Relaxed structures: InAlTe2

One point defect at a time was put into InAlTe2: In-on-Al antisite; Al-on-Te antisite; In interstitial. The perfect cell has 28 atoms. Its lattice was held, and the atoms relaxed.

A neutral In-on-Al antisite in InAlTe2 (R-3m), 28-atom cell, relaxed in PBE (VASP):
{"group": "R-3", "cell": {"a": 11.006, "c": 23.415}, "sites": [["Al", "18f", 0.0437, 0.2357, 0.6649], ["In", "3a", 0, 0, 0], ["In", "3b", 0, 0, 0.5], ["In", "18f", 0.0517, 0.233, 0.1656], ["Te", "6c", 0, 0, 0.2703], ["Te", "18f", 0.0449, 0.238, 0.4009], ["Te", "18f", 0.0568, 0.2587, 0.9311]]}

A neutral Al-on-Te antisite in InAlTe2 (R-3m), 28-atom cell, relaxed in PBE (VASP):
{"group": "R3", "cell": {"a": 11.006, "c": 23.415}, "sites": [["Al", "3a", 0, 0, 0.4223], ["Al", "3a", 0, 0, 0.7538], ["Al", "9b", 0.0462, 0.2392, 0.0941], ["Al", "9b", 0.128, 0.7197, 0.4194], ["In", "3a", 0, 0, 0.9194], ["In", "9b", 0.0412, 0.2116, 0.5987], ["In", "9b", 0.1404, 0.7115, 0.923], ["Te", "3a", 0, 0, 0.158], ["Te", "9b", 0.0374, 0.2352, 0.3579], ["Te", "9b", 0.0401, 0.2553, 0.8411], ["Te", "9b", 0.1411, 0.7111, 0.1566], ["Te", "9b", 0.1485, 0.7153, 0.6914]]}

A neutral In interstitial in InAlTe2 (R-3m), 28-atom cell, relaxed in PBE (VASP):
{"group": "R3", "cell": {"a": 11.006, "c": 23.415}, "sites": [["Al", "3a", 0, 0, 0.5774], ["Al", "9b", 0.0537, 0.2416, 0.2384], ["Al", "9b", 0.1414, 0.7096, 0.573], ["In", "3a", 0, 0, 0.0712], ["In", "3a", 0, 0, 0.4266], ["In", "9b", 0.0355, 0.2352, 0.7405], ["In", "9b", 0.1075, 0.7279, 0.0674], ["Te", "3a", 0, 0, 0.2947], ["Te", "3a", 0, 0, 0.8405], ["Te", "9b", 0.0471, 0.2394, 0.9728], ["Te", "9b", 0.0498, 0.2435, 0.5111], ["Te", "9b", 0.1377, 0.7121, 0.3075], ["Te", "9b", 0.1412, 0.7169, 0.8376]]}
